Relaxed structures: Al4P3Sb

Shear strain was applied to Al4P3Sb between [010] and [001]. The strain is the decrease of the right angle between them, in hundredths of a radian. Indices refer to the conventional cell of the ordered crystal (Cm). Only the atoms relaxed in the strained cells.

Al4P3Sb (Cm), relaxed in LAK (VASP):
{"group": "Cm", "cell": {"a": 13.33, "b": 4.014, "c": 6.968, "beta": 100.01}, "sites": [["Al", "2a", 0.2462, 0.5, 0.2497], ["Al", "2a", 0.266, 0, 0.7553], ["Al", "2a", 0.4903, 0, 0.4719], ["Al", "2a", 0.497, 0.5, 0.0219], ["P", "2a", 0.0621, 0.5, 0.1862], ["P", "2a", 0.3088, 0, 0.4291], ["P", "2a", 0.3157, 0.5, 0.947], ["Sb", "2a", 0.0639, 0, 0.6889]]}

Al4P3Sb (Cm), relaxed in WC (SIESTA):
{"group": "Cm", "cell": {"a": 13.281, "b": 4.005, "c": 6.941, "beta": 100.03}, "sites": [["Al", "2a", 0.2463, 0.5, 0.2501], ["Al", "2a", 0.266, 0, 0.7552], ["Al", "2a", 0.4907, 0, 0.4728], ["Al", "2a", 0.4968, 0.5, 0.0212], ["P", "2a", 0.0624, 0.5, 0.1852], ["P", "2a", 0.3086, 0, 0.4292], ["P", "2a", 0.315, 0.5, 0.947], ["Sb", "2a", 0.0642, 0, 0.6893]]}

Al4P3Sb (Cm), +1.2% shear strain between [010] and [001], relaxed in r2SCAN (VASP):
8
Lattice="-1.9873 1.138 -6.5172 2.0015 1.1618 -6.5171 -0.0417 -6.9184 -0.0028" pbc="T T T"
Sb -0.008 0 -12.2
Al 0.005 -0.004 -9.569
P -0.018 -2.358 -9.013
Al -0.012 -2.478 -6.642
P -0.029 -4.628 -5.707
Al -0.025 -4.605 -3.309
P -0.002 0.058 -2.407
Al -0.035 -6.764 -0.042

Al4P3Sb (Cm), +1.2% shear strain between [010] and [001], relaxed in PBEsol (VASP):
8
Lattice="-1.9858 1.1398 -6.5089 2 1.1636 -6.5089 -0.0417 -6.9084 0.0008" pbc="T T T"
Sb -0.008 0.008 -12.181
Al 0.005 0.001 -9.551
P -0.018 -2.35 -9.002
Al -0.012 -2.473 -6.633
P -0.029 -4.622 -5.695
Al -0.025 -4.596 -3.303
P -0.002 0.062 -2.408
Al -0.034 -6.753 -0.041

Al4P3Sb (Cm), +1.2% shear strain between [010] and [001], relaxed in LAK (VASP):
8
Lattice="-1.9991 1.1454 -6.5639 2.0133 1.1694 -6.5638 -0.0419 -6.9689 -0.0037" pbc="T T T"
Sb -0.007 -0.001 -12.29
Al 0.004 -0.006 -9.637
P -0.018 -2.378 -9.076
Al -0.012 -2.5 -6.694
P -0.03 -4.658 -5.752
Al -0.026 -4.641 -3.334
P -0.002 0.057 -2.419
Al -0.036 -6.809 -0.044

Al4P3Sb (Cm), +1.2% shear strain between [010] and [001], relaxed in WC (SIESTA):
8
Lattice="-1.9952 1.145 -6.539 2.0094 1.1689 -6.539 -0.0419 -6.9405 0.0007" pbc="T T T"
Sb -0.008 0.009 -12.238
Al 0.005 -0.001 -9.599
P -0.018 -2.362 -9.042
Al -0.012 -2.481 -6.66
P -0.03 -4.642 -5.723
Al -0.025 -4.618 -3.318
P -0.002 0.06 -2.42
Al -0.035 -6.786 -0.041

Al4P3Sb (Cm), +2.4% shear strain between [010] and [001], relaxed in r2SCAN (VASP):
8
Lattice="-1.9804 1.1261 -6.5172 2.0084 1.1738 -6.5171 -0.0832 -6.9184 -0.0028" pbc="T T T"
Sb -0.016 0.001 -12.2
Al 0.009 -0.004 -9.569
P -0.036 -2.358 -9.013
Al -0.025 -2.478 -6.642
P -0.059 -4.628 -5.707
Al -0.05 -4.606 -3.31
P -0.004 0.058 -2.407
Al -0.07 -6.765 -0.042

Al4P3Sb (Cm), +2.4% shear strain between [010] and [001], relaxed in PBEsol (VASP):
8
Lattice="-1.9789 1.1278 -6.5089 2.0069 1.1755 -6.5089 -0.0831 -6.9084 0.0008" pbc="T T T"
Sb -0.017 0.008 -12.181
Al 0.011 0.001 -9.551
P -0.036 -2.35 -9.002
Al -0.025 -2.473 -6.633
P -0.059 -4.622 -5.695
Al -0.049 -4.596 -3.303
P -0.004 0.062 -2.408
Al -0.069 -6.753 -0.041

Al4P3Sb (Cm), +2.4% shear strain between [010] and [001], relaxed in LAK (VASP):
8
Lattice="-1.9921 1.1334 -6.5639 2.0203 1.1815 -6.5638 -0.0837 -6.9689 -0.0037" pbc="T T T"
Sb -0.014 -0.001 -12.29
Al 0.008 -0.006 -9.637
P -0.035 -2.378 -9.076
Al -0.024 -2.5 -6.694
P -0.059 -4.658 -5.752
Al -0.051 -4.641 -3.334
P -0.003 0.057 -2.419
Al -0.071 -6.809 -0.044

Al4P3Sb (Cm), +2.4% shear strain between [010] and [001], relaxed in WC (SIESTA):
8
Lattice="-1.9882 1.133 -6.539 2.0163 1.1809 -6.539 -0.0835 -6.9405 0.0007" pbc="T T T"
Sb -0.015 0.009 -12.238
Al 0.01 -0.001 -9.599
P -0.037 -2.362 -9.042
Al -0.023 -2.481 -6.66
P -0.06 -4.642 -5.723
Al -0.05 -4.618 -3.318
P -0.005 0.06 -2.419
Al -0.07 -6.786 -0.041

Al4P3Sb (Cm), +3.6% shear strain between [010] and [001], relaxed in r2SCAN (VASP):
8
Lattice="-1.9735 1.1141 -6.5172 2.0153 1.1858 -6.5171 -0.1247 -6.9184 -0.0028" pbc="T T T"
Sb -0.023 0.001 -12.2
Al 0.014 -0.004 -9.569
P -0.054 -2.357 -9.013
Al -2.078 -5.651 -6.559
Al -0.036 -2.478 -6.643
P -0.088 -4.627 -5.707
Al -0.075 -4.606 -3.31
P -0.005 0.058 -2.407

Al4P3Sb (Cm), +3.6% shear strain between [010] and [001], relaxed in PBEsol (VASP):
8
Lattice="-1.972 1.1159 -6.5089 2.0138 1.1875 -6.5089 -0.1246 -6.9084 0.0008" pbc="T T T"
Sb -0.026 0.009 -12.181
Al 0.016 0 -9.551
P -0.054 -2.35 -9.002
Al -0.037 -2.473 -6.633
Al -2.075 -5.637 -6.55
P -0.088 -4.622 -5.695
Al -0.074 -4.596 -3.303
P -0.006 0.062 -2.408

Al4P3Sb (Cm), +3.6% shear strain between [010] and [001], relaxed in LAK (VASP):
8
Lattice="-1.9852 1.1213 -6.5639 2.0272 1.1936 -6.5638 -0.1254 -6.9689 -0.0037" pbc="T T T"
Sb -0.021 -0.001 -12.29
Al 0.012 -0.007 -9.637
P -0.053 -2.378 -9.076
Al -0.035 -2.5 -6.694
Al -2.092 -5.688 -6.607
P -0.089 -4.657 -5.751
Al -0.077 -4.642 -3.334
P -0.005 0.057 -2.419

Al4P3Sb (Cm), +3.6% shear strain between [010] and [001], relaxed in WC (SIESTA):
8
Lattice="-1.9813 1.121 -6.539 2.0233 1.1929 -6.539 -0.1252 -6.9405 0.0007" pbc="T T T"
Sb -0.023 0.009 -12.238
Al 0.015 -0.001 -9.599
P -0.055 -2.362 -9.042
Al -0.035 -2.481 -6.66
Al -2.086 -5.665 -6.58
P -0.09 -4.642 -5.722
Al -0.075 -4.618 -3.318
P -0.007 0.06 -2.419
